Relaxed structures: PdAuSn2

Films of PdAuSn2 with (11-20) faces were cut to different thicknesses. Each has the bulk's composition, and bare surfaces. The in-plane lattice was held at the bulk's, and all atoms relaxed.

The (11-20) surface of PdAuSn2 (P-3m1), 4.2 Å film, relaxed in PBE (VASP):
8
Lattice="5.6745 0 0 0 7.3357 0 0 0 15.1197" pbc="T T F"
Sn 4.359 1.835 6.09
Sn 1.316 5.5 6.09
Pd 0 0 7.558
Au 2.837 0 7.558
Pd 0 3.668 7.562
Au 2.837 3.668 7.562
Sn 1.316 1.832 9.029
Sn 4.359 5.503 9.029

The (11-20) surface of PdAuSn2 (P-3m1), 6.4 Å film, relaxed in PBE (VASP):
12
Lattice="5.6745 0 0 0 7.3357 0 0 0 17.2393" pbc="T T F"
Sn 4.328 1.292 6.558
Pd 0 3.668 6.644
Sn 1.346 6.044 6.558
Au 2.837 3.668 6.708
Pd 0 0 8.62
Au 2.837 0 8.62
Sn 1.256 2.356 8.62
Sn 4.419 4.98 8.62
Au 2.837 3.668 10.531
Pd 0 3.668 10.596
Sn 4.328 1.292 10.681
Sn 1.346 6.044 10.681

The (11-20) surface of PdAuSn2 (P-3m1), 8.5 Å film, relaxed in PBE (VASP):
16
Lattice="5.6745 0 0 0 7.3357 0 0 0 19.359" pbc="T T F"
Sn 4.307 1.279 6.485
Sn 1.367 6.056 6.485
Pd 0 3.668 6.627
Au 2.837 3.668 6.626
Pd 0 0 8.508
Au 2.837 0 8.599
Sn 1.287 2.436 8.64
Sn 4.388 4.9 8.64
Sn 4.388 1.232 10.719
Sn 1.287 6.103 10.719
Au 2.837 3.668 10.76
Pd 0 3.668 10.851
Pd 0 0 12.732
Au 2.837 0 12.733
Sn 1.367 2.388 12.874
Sn 4.307 4.947 12.874
